Relaxed structures: SnGeO4

Shear strain was applied to SnGeO4 between [010] and [001]. The strain is the decrease of the right angle between them, in hundredths of a radian. Indices refer to the conventional cell of the ordered crystal (Cmmm). On the tetragonal axes of the simpler crystal in which Ge and Sn aren't told apart, [001] is of the type <001> and [010] is of the type <110>. Only the atoms relaxed in the strained cells.

SnGeO4 (Cmmm), +0.75% shear strain between [010] and [001], relaxed in PBE (VASP):
{"group": "C2/m", "cell": {"a": 6.645, "b": 6.527, "c": 3.087, "beta": 90.43}, "sites": [["Ge", "2a", 0, 0, 0], ["O", "4g", 0, 0.2925, 0], ["O", "4i", 0.1828, 0, 0.5003], ["Sn", "2d", 0, 0.5, 0.5]]}

SnGeO4 (Cmmm), +1.5% shear strain between [010] and [001], relaxed in PBE (VASP):
{"group": "C2/m", "cell": {"a": 6.645, "b": 6.527, "c": 3.087, "beta": 90.86}, "sites": [["Ge", "2a", 0, 0, 0], ["O", "4g", 0, 0.2925, 0], ["O", "4i", 0.1828, 0, 0.5007], ["Sn", "2d", 0, 0.5, 0.5]]}

SnGeO4 (Cmmm), +2.25% shear strain between [010] and [001], relaxed in PBE (VASP):
{"group": "C2/m", "cell": {"a": 6.645, "b": 6.527, "c": 3.087, "beta": 91.29}, "sites": [["Ge", "2a", 0, 0, 0], ["O", "4g", 0, 0.2925, 0], ["O", "4i", 0.1828, 0, 0.501], ["Sn", "2d", 0, 0.5, 0.5]]}
